Relaxed structures: PdCu3

Films of PdCu3 were cut with (0001) or (10-10) faces. Each has the bulk's composition, and bare surfaces. The in-plane lattice was held at the bulk's, and all atoms relaxed.

PdCu3 (P63/mmc), relaxed in r2SCAN+D3(BJ):
{"group": "P6_3/mmc", "cell": {"a": 5.167, "c": 4.19}, "sites": [["Cu", "6h", 0.1629, 0.3258, 0.25], ["Pd", "2d", "1/3", "2/3", 0.75]]}

The (0001) surface of PdCu3 (P63/mmc), 8.4 Å film, relaxed in r2SCAN:
16
Lattice="5.2043 0 0 -2.6022 4.5071 0 0 0 19.304" pbc="T T F"
Cu 1.273 0.735 6.513
Cu 3.931 0.735 6.513
Pd 0 3.005 6.502
Cu 2.602 3.037 6.513
Cu 0 1.475 8.599
Pd 2.602 1.502 8.592
Cu -1.324 3.769 8.599
Cu 1.324 3.769 8.599
Cu 1.278 0.738 10.705
Cu 3.927 0.738 10.705
Pd 0 3.005 10.712
Cu 2.602 3.032 10.705
Cu 0 1.47 12.791
Pd 2.602 1.502 12.802
Cu -1.329 3.772 12.791
Cu 1.329 3.772 12.791

The (0001) surface of PdCu3 (P63/mmc), 8.4 Å film, relaxed in PBEsol:
16
Lattice="5.178 0 0 -2.589 4.4843 0 0 0 19.304" pbc="T T F"
Cu 1.269 0.732 6.525
Cu 3.909 0.732 6.525
Pd 0 2.99 6.516
Cu 2.589 3.019 6.525
Cu 0 1.47 8.604
Pd 2.589 1.495 8.596
Cu -1.316 3.749 8.604
Cu 1.316 3.749 8.604
Cu 1.273 0.735 10.7
Cu 3.905 0.735 10.7
Pd 0 2.99 10.708
Cu 2.589 3.014 10.7
Cu 0 1.465 12.779
Pd 2.589 1.495 12.788
Cu -1.32 3.752 12.779
Cu 1.32 3.752 12.779

The (0001) surface of PdCu3 (P63/mmc), 8.4 Å film, relaxed in r2SCAN+D3(BJ):
16
Lattice="5.1667 0 0 -2.5833 4.4745 0 0 0 19.304" pbc="T T F"
Cu 1.266 0.731 6.516
Cu 3.901 0.731 6.516
Pd 0 2.983 6.502
Cu 2.583 3.013 6.516
Cu 0 1.465 8.602
Pd 2.583 1.491 8.597
Cu -1.314 3.742 8.602
Cu 1.314 3.742 8.602
Cu 1.269 0.733 10.702
Cu 3.898 0.733 10.702
Pd 0 2.983 10.707
Cu 2.583 3.009 10.702
Cu 0 1.462 12.788
Pd 2.583 1.491 12.802
Cu -1.317 3.744 12.788
Cu 1.317 3.744 12.788

The (10-10) surface of PdCu3 (P63/mmc), 9.0 Å film, relaxed in r2SCAN:
16
Lattice="4.2228 0 0 0 5.2043 0 0 0 20.4738" pbc="T T F"
Pd 3.167 0 6.576
Cu 3.167 2.602 6.653
Cu 1.056 1.356 7.204
Cu 1.056 3.848 7.204
Cu 3.167 1.322 8.749
Cu 3.167 3.882 8.749
Cu 1.056 2.602 9.442
Pd 1.056 0 9.474
Cu 3.167 0 11.032
Pd 3.167 2.602 10.999
Cu 1.056 1.28 11.724
Cu 1.056 3.924 11.724
Cu 3.167 1.246 13.27
Cu 3.167 3.959 13.27
Cu 1.056 0 13.821
Pd 1.056 2.602 13.898

The (10-10) surface of PdCu3 (P63/mmc), 9.0 Å film, relaxed in PBEsol:
16
Lattice="4.2027 0 0 0 5.178 0 0 0 20.4738" pbc="T T F"
Pd 3.152 0 6.601
Cu 3.152 2.589 6.666
Cu 1.051 1.346 7.217
Cu 1.051 3.832 7.217
Cu 3.152 1.316 8.762
Cu 3.152 3.862 8.762
Cu 1.051 2.589 9.448
Pd 1.051 0 9.474
Cu 3.152 0 11.025
Pd 3.152 2.589 10.999
Cu 1.051 1.273 11.712
Cu 1.051 3.905 11.712
Cu 3.152 1.243 13.257
Cu 3.152 3.935 13.257
Cu 1.051 0 13.807
Pd 1.051 2.589 13.873

The (10-10) surface of PdCu3 (P63/mmc), 9.0 Å film, relaxed in r2SCAN+D3(BJ):
16
Lattice="4.191 0 0 0 5.1667 0 0 0 20.4738" pbc="T T F"
Pd 3.143 0 6.559
Cu 3.143 2.583 6.644
Cu 1.048 1.344 7.218
Cu 1.048 3.823 7.218
Cu 3.143 1.31 8.741
Cu 3.143 3.857 8.741
Cu 1.048 2.583 9.447
Pd 1.048 0 9.488
Cu 3.143 0 11.027
Pd 3.143 2.583 10.985
Cu 1.048 1.273 11.733
Cu 1.048 3.893 11.733
Cu 3.143 1.24 13.256
Cu 3.143 3.927 13.256
Cu 1.048 0 13.83
Pd 1.048 2.583 13.914
